Crystal record: InAlS2 (P-1)

The starting structure is a calculated one from the Alexandria database (agm003033946).

How was it computed?
Structure relaxed by PBEsol in our DFT code. Also run on that structure: the hybrid HSE06 (VASP). Relaxed separately: the machine-learned potential PET-OMat-S.

Computing times, on virtual CPUs of a shared AMD EPYC server
Method | k-points | One run
PBEsol (our DFT code) | 6×5×5 | 54 s on 1 CPU
r2SCAN (our DFT code) | 6×5×5 | 43 s on 1 CPU
HSE06 (VASP) | 3×3×3 | not given
r2SCAN0 (our DFT code) | 3×3×3 | 61 s on 1 CPU
PET-OMat-S | n/a | under 1 s on 1 CPU
One run is the wall time to compute the 8-atom cell from scratch, at fixed geometry with those k-points, plus any analysis of its bands, orbitals and charges, which differs between methods.

The relaxed crystal lies within 0.1 Å of the higher symmetry C2/c. In a test of crystals so near a higher symmetry, about one in twenty had stopped over 1 meV per atom short of its minimum. The formation energy's elemental references include the S8 molecule.

What does the calculation predict?
Band gap (eV): PBEsol gives 0.38, HSE06 gives 0.88
Formation energy (eV/atom): PBEsol gives −0.805, PET-OMat-S gives −0.833
Volume per atom (Å³): PBEsol gives 23.28, PET-OMat-S gives 26.24
Bulk modulus (GPa): PBEsol gives 24, PET-OMat-S gives 15

In PBEsol the gap is indirect; the valence edge is mainly S p and In s; the conduction edge is mainly In p. r2SCAN0 typically makes a semiconductor's gap 0.7 eV too wide. The hybrid r2SCAN0 in our DFT code disagrees on the band gap, giving 1.53 eV. Local-orbital PBEsol+D3(BJ) in the program SIESTA disagrees on the band gap, giving 0.00 eV.

What is known of its stability?
At 0 K, PBEsol finds a vibration that is very soft or unstable, though r2SCAN in our DFT code finds no imaginary vibration at the zone centre.

Where are the atoms?
The crystal is triclinic (P-1). Its primitive cell in extended XYZ format, in Å:
8
Lattice="-5.885 -0.0001 -0.0031 -2.9455 -0.1383 5.6134 -2.9345 5.6365 0.0011" pbc="T T T"
Al -5.885 2.738 5.553
Al -5.88 2.76 0.058
S -4.351 2.711 3.889
S -7.414 2.787 1.722
S -4.467 4.544 0.012
S -7.298 0.954 5.599
In -2.944 0.318 2.446
In -8.821 5.18 3.165